Pt3PdSi4 (Pmc21)

The starting structure is that of PtSi (Pnma), with 1/4 of the Pt replaced by Pd in one ordered arrangement.

PBEsol: plane-wave DFT (VASP), gave the structure
PET-OMat-S: machine-learned potential, relaxed for itself

Computing times, on virtual CPUs of a shared server
Method | k-points | One run
PBEsol (VASP) | 8×3×5 | 2.6 min on 2 CPUs
LAK (VASP) | 8×3×5 | 3.2 min on 4 CPUs
PET-OMat-S | n/a | under 1 s on 1 CPU
One run is the wall time to compute the 16-atom cell from scratch, at fixed geometry with those k-points, plus any analysis of its bands, orbitals and charges, which differs between methods.

The density of states is a broadened average over interpolated bands, and can be 20% or more from the value at the Fermi level itself.

Property | Method and value
Formation energy (eV/atom) | PBEsol gives −0.710, PET-OMat-S gives −0.632
Density of states within 0.4 eV of E_F (states/eV per atom) | PBEsol gives 0.25

At 0 K, PET-OMat-S finds a vibration that is very soft or unstable.

The crystal is orthorhombic (Pmc21). Its primitive cell in POSCAR format:
Pt3PdSi4
1.0
3.5725 0 0
0 11.9095 0
0 0 5.5706
Si Pd Pt
8 2 6
Direct
0.5 0.6653 0.3225
0 0.0842 0.6782
0.5 0.8325 0.8208
0 0.9158 0.1782
0.5 0.1675 0.3208
0 0.5841 0.6777
0.5 0.3347 0.8225
0 0.4159 0.1777
0.5 0.4712 0.4977
0.5 0.5288 0.9977
0.5 0.9723 0.5024
0 0.7808 0.5
0.5 0.0277 0.0024
0 0.7205 0.0007
0 0.2795 0.5007
0 0.2192 0